Relaxed structures: Li2TaNbO6

Biaxial strain was applied to Li2TaNbO6 in the (001) plane. Positive strain is tensile. Indices refer to the conventional cell of the ordered crystal (C2). The atoms and the rest of the lattice relaxed, so that the only stress is the imposed one.

Li2TaNbO6 (C2), unstable to distortion according to a learned potential, relaxed in LDA:
{"group": "C2", "cell": {"a": 4.985, "b": 9.513, "c": 4.935, "beta": 103.14}, "sites": [["Li", "2b", 0, 0.3428, 0.5], ["Li", "2b", 0, 0.6585, 0.5], ["Nb", "2a", 0, 0.8427, 0], ["O", "4c", 0.2057, 0, 0.2101], ["O", "4c", 0.2451, 0.7942, 0.7608], ["O", "4c", 0.2452, 0.2053, 0.7594], ["Ta", "2a", 0, 0.1569, 0]]}

Li2TaNbO6 (C2), -0.75% biaxial strain in the (001) plane, relaxed in LDA:
{"group": "C2", "cell": {"a": 4.948, "b": 9.442, "c": 4.936, "beta": 103.41}, "sites": [["Li", "2b", 0, 0.3447, 0.5], ["Li", "2b", 0, 0.6566, 0.5], ["Nb", "2a", 0, 0.8426, 0], ["O", "4c", 0.2093, 0, 0.212], ["O", "4c", 0.2465, 0.7959, 0.7605], ["O", "4c", 0.2466, 0.2036, 0.7592], ["Ta", "2a", 0, 0.157, 0]]}

Li2TaNbO6 (C2), -1.5% biaxial strain in the (001) plane, relaxed in LDA:
{"group": "C2", "cell": {"a": 4.91, "b": 9.37, "c": 4.94, "beta": 103.63}, "sites": [["Li", "2b", 0, 0.3462, 0.5], ["Li", "2b", 0, 0.6552, 0.5], ["Nb", "2a", 0, 0.8424, 0], ["O", "4c", 0.2128, 0, 0.2138], ["O", "4c", 0.2479, 0.7976, 0.7602], ["O", "4c", 0.2481, 0.202, 0.7591], ["Ta", "2a", 0, 0.1571, 0]]}

Li2TaNbO6 (C2), -2.25% biaxial strain in the (001) plane, relaxed in LDA:
{"group": "C2", "cell": {"a": 4.873, "b": 9.299, "c": 4.948, "beta": 103.83}, "sites": [["Li", "2b", 0, 0.3474, 0.5], ["Li", "2b", 0, 0.654, 0.5], ["Nb", "2a", 0, 0.8423, 0], ["O", "4c", 0.216, 0, 0.2154], ["O", "4c", 0.2492, 0.7992, 0.76], ["O", "4c", 0.2494, 0.2004, 0.759], ["Ta", "2a", 0, 0.1572, 0]]}

Li2TaNbO6 (C2), -2.25% biaxial strain in the (001) plane, other dimensions held, relaxed in LDA:
{"group": "C2", "cell": {"a": 4.873, "b": 9.299, "c": 4.929, "beta": 102.85}, "sites": [["Li", "2b", 0, 0.3468, 0.5], ["Li", "2b", 0, 0.6547, 0.5], ["Nb", "2a", 0, 0.8425, 0], ["O", "4c", 0.2131, 0, 0.2143], ["O", "4c", 0.2473, 0.7005, 0.2411], ["O", "4c", 0.2475, 0.2991, 0.24], ["Ta", "2a", 0, 0.157, 0]]}
